Crystal record: Cs2SrSn2S4 (C2/m)

The starting structure is a calculated one from the Alexandria database (agm004559132).

Method
The geometry is from HSE06 (our DFT code, 420 eV cutoff) under symmetry constraints. Single-point runs followed with the hybrid HISS+SOC (our DFT code). Values from r2SCAN (our DFT code) follow a separate relaxation.

Computing times, on virtual CPUs of a shared AMD EPYC server
Method | k-points | One run
HSE06 (our DFT code) | 6×4×6 | 76 s on 6 CPUs
HSE06 (VASP) | 4×2×4 | not given
r2SCAN (our DFT code) | 6×4×6 | 1.8 min on 1 CPU
rSCAN (VASP) | 6×4×6 | not given
HISS+SOC (our DFT code) | 4×2×4 | 3.4 min on 4 CPUs
One run is the wall time to compute the 9-atom cell from scratch, at fixed geometry with those k-points, plus any analysis of its bands, orbitals and charges, which differs between methods. Semilocal runs correct the energies, forces and stresses of HSE06 (VASP) and HISS+SOC (our DFT code) for a coarse k-mesh, and a single run's time leaves them out.

The formation energy's elemental references include the S8 molecule. HISS is a doubly range-separated hybrid on PBE, with exact exchange only at middle range.

Structure
{"space_group": "C2/m (No. 12)", "abc_angstrom": [18.181, 4.158, 8.816], "angles": [90, 117.37, 90], "sites": [["S", "4i", 0.1801, 0, 0.2266], ["S", "4i", 0.4544, 0, 0.1915], ["Sr", "2a", 0, 0, 0], ["Sn", "4i", 0.6896, 0, 0.0471], ["Cs", "4i", 0.1195, 0, 0.544]]}

Properties
Property | Method and value
Band gap (eV) | HSE06 gives 1.42, r2SCAN gives 1.17, HISS+SOC gives 1.55
Formation energy (eV/atom) | HSE06 gives −1.181, r2SCAN gives −1.299
Volume per atom (Å³) | HSE06 gives 32.88, r2SCAN gives 32.56
Harmonic-mean electron mass (m_e) | r2SCAN gives 0.451, HISS+SOC gives 0.439
Harmonic-mean hole mass (m_e) | r2SCAN gives 0.67, HISS+SOC gives 0.65

In HSE06 the gap is indirect. HLE16 in the program VASP disagrees on the harmonic-mean hole mass, giving 1.22 m_e. Local-orbital LDA in the program SIESTA disagrees on the volume per atom, giving 29.92 Å³.

Stability
At 0 K, PBEsol in our DFT code finds no imaginary vibration at the zone centre.